Computed properties of MgMn3SeTe3 (Amm2)

This crystal was derived from HgZn3SeTe3 (Amm2; itself made from ZnTe by substitution) by replacing Hg by Mg, then replacing Zn by Mn.

Method
Structure relaxed by HSE06 in the program VASP. Relaxed separately: r2SCAN (VASP), the machine-learned potential MACE-MPA-0 and PBEsol (GPAW).

Computing times, on virtual CPUs of a shared Intel Xeon server
Method | k-points | One run
HSE06 (VASP) | 4×2×2 | not given
PBEsol (GPAW) | 8×5×5 | 2 min on 8 CPUs
r2SCAN (VASP) | 8×5×5 | not given
MACE-MPA-0 | n/a | under 1 s on 1 CPU
PBEsol+DMFT (w2dynamics) | 8×6×6 | not given
One run is the wall time to compute the 8-atom cell from scratch, at fixed geometry with those k-points, plus any analysis of its bands, orbitals and charges, which differs between methods. Semilocal runs correct the energies, forces and stresses of HSE06 (VASP) for a coarse k-mesh, and a single run's time leaves them out. DMFT's k-points and times are for primitive cells, which can have fewer atoms, and one run covers its bands and all the iterations of its loop.

Spin-orbit coupling is left out of the properties listed below, though the crystal holds Te. The formation energy's elemental references include antiferromagnetic fcc Mn. The HSE06 k-mesh is coarse, which can put its gap about 0.05 eV off. Bulk MgMn3SeTe3 was computed with parallel spins. At its relaxed geometry under PBEsol, one antiparallel start ends about 175 meV per magnetic atom lower, so the moment, gap and stability given are not the ground state's.

Properties
Property | HSE06 | r2SCAN | MACE-MPA-0 | PBEsol
Band gap (eV) | 1.79 | 1.10 | n/a | 0.05
Formation energy (eV/atom) | −0.862 | −0.754 | −0.392 | −0.137
Spin moment per atom (μB) | 1.88 | 1.87 | n/a | 1.87
Volume per atom (Å³) | 31.37 | 30.89 | 31.59 | 29.55
Bulk modulus (GPa) | n/a | n/a | 38 | n/a

Dynamical mean-field theory (PBEsol+DMFT in w2dynamics; U = 6 eV and J = 0.76 eV on Mn d; a static U of 3 eV on Se p and 2 eV on Te p) describes the paramagnet at 600 K. Such results depend on U and J, and a gap is typically 0.6 eV off. The paramagnet is an insulator, whose gap is set by a wide band with few states. It has a gap of about 2.3 eV and unscreened d moments of up to 4.8 μB.

Stability
At 0 K, MACE-MPA-0 finds no imaginary vibration in a supercell of 16 atoms.

Structure
The crystal is orthorhombic, Amm2 (No. 38), with a = 4.463 Å, b = 8.925 Å, c = 12.600 Å. Its sites are Mn 4d (0, 0.237, 0.4947), 2b (1/2, 0, 0.2610); Se 2a (0, 0, 0.3736); Te 4e (1/2, 0.246, 0.1241), 2a (0, 0, 0.8785); Mg 2b (1/2, 0, 0.7494). Mg has 4 Te at 2.76 Å.